Relaxed structures: MgCdHg2Te4

In MgCdHg2Te4, a fraction x of the Te atoms was replaced by Se. Every composition used one cell of 16 atoms with 8 of these sites, and the atoms and the lattice relaxed.

MgCdHg2Te4 (P4mm), relaxed in r2SCAN (VASP):
{"group": "P4mm", "cell": {"a": 4.196, "c": 12.979}, "sites": [["Cd", "1b", 0.5, 0.5, 0.2481], ["Hg", "1a", 0, 0, 0.4963], ["Hg", "1b", 0.5, 0.5, 0.7644], ["Mg", "1a", 0, 0, 0.0026], ["Te", "1a", 0, 0, 0.2296], ["Te", "1a", 0, 0, 0.7653], ["Te", "1b", 0.5, 0.5, 0.0086], ["Te", "1b", 0.5, 0.5, 0.4851]]}

MgCdHg2Te4 (P4mm), relaxed in PBEsol (VASP):
{"group": "P4mm", "cell": {"a": 4.183, "c": 12.416}, "sites": [["Cd", "1a", 0, 0, 0.2495], ["Hg", "1a", 0, 0, 0.7538], ["Hg", "1b", 0.5, 0.5, 0.4974], ["Mg", "1b", 0.5, 0.5, 0.0013], ["Te", "1a", 0, 0, 0.0077], ["Te", "1a", 0, 0, 0.4908], ["Te", "1b", 0.5, 0.5, 0.2364], ["Te", "1b", 0.5, 0.5, 0.7631]]}

Mg2Cd2Hg4Te7Se (I4mm), unstable to distortion according to a learned potential, relaxed in PBEsol (VASP):
{"group": "I4mm", "cell": {"a": 5.908, "c": 24.255}, "sites": [["Cd", "4b", 0, 0.5, 0.1256], ["Hg", "2a", 0, 0, 0.2564], ["Hg", "2a", 0, 0, 0.7474], ["Hg", "4b", 0, 0.5, 0.3766], ["Mg", "2a", 0, 0, 0.0016], ["Mg", "2a", 0, 0, 0.491], ["Se", "2a", 0, 0, 0.3807], ["Te", "2a", 0, 0, 0.1208], ["Te", "2a", 0, 0, 0.6151], ["Te", "2a", 0, 0, 0.8816], ["Te", "4b", 0, 0.5, 0.001], ["Te", "4b", 0, 0.5, 0.2496]]}

Mg2Cd2Hg4Te3Se5 (I4mm), unstable to distortion according to a learned potential, relaxed in PBEsol (VASP):
{"group": "I4mm", "cell": {"a": 5.752, "c": 23.318}, "sites": [["Cd", "2a", 0, 0, 0.1222], ["Cd", "2a", 0, 0, 0.63], ["Hg", "2a", 0, 0, 0.3779], ["Hg", "2a", 0, 0, 0.8709], ["Hg", "4b", 0, 0.5, 0.25], ["Mg", "4b", 0, 0.5, 0.0005], ["Se", "2a", 0, 0, 0.7489], ["Se", "4b", 0, 0.5, 0.1185], ["Se", "4b", 0, 0.5, 0.3811], ["Te", "2a", 0, 0, 0.2488], ["Te", "2a", 0, 0, 0.5038], ["Te", "2a", 0, 0, 0.9971]]}

Mg2Cd2Hg4TeSe7 (I4mm), unstable to distortion according to a learned potential, relaxed in PBEsol (VASP):
{"group": "I4mm", "cell": {"a": 5.643, "c": 23.039}, "sites": [["Cd", "2a", 0, 0, 0.1225], ["Cd", "2a", 0, 0, 0.6303], ["Hg", "2a", 0, 0, 0.3702], ["Hg", "2a", 0, 0, 0.879], ["Hg", "4b", 0, 0.5, 0.2489], ["Mg", "4b", 0, 0.5, 0.0011], ["Se", "2a", 0, 0, 0.0019], ["Se", "2a", 0, 0, 0.2457], ["Se", "2a", 0, 0, 0.7507], ["Se", "4b", 0, 0.5, 0.1207], ["Se", "4b", 0, 0.5, 0.379], ["Te", "2a", 0, 0, 0.5005]]}
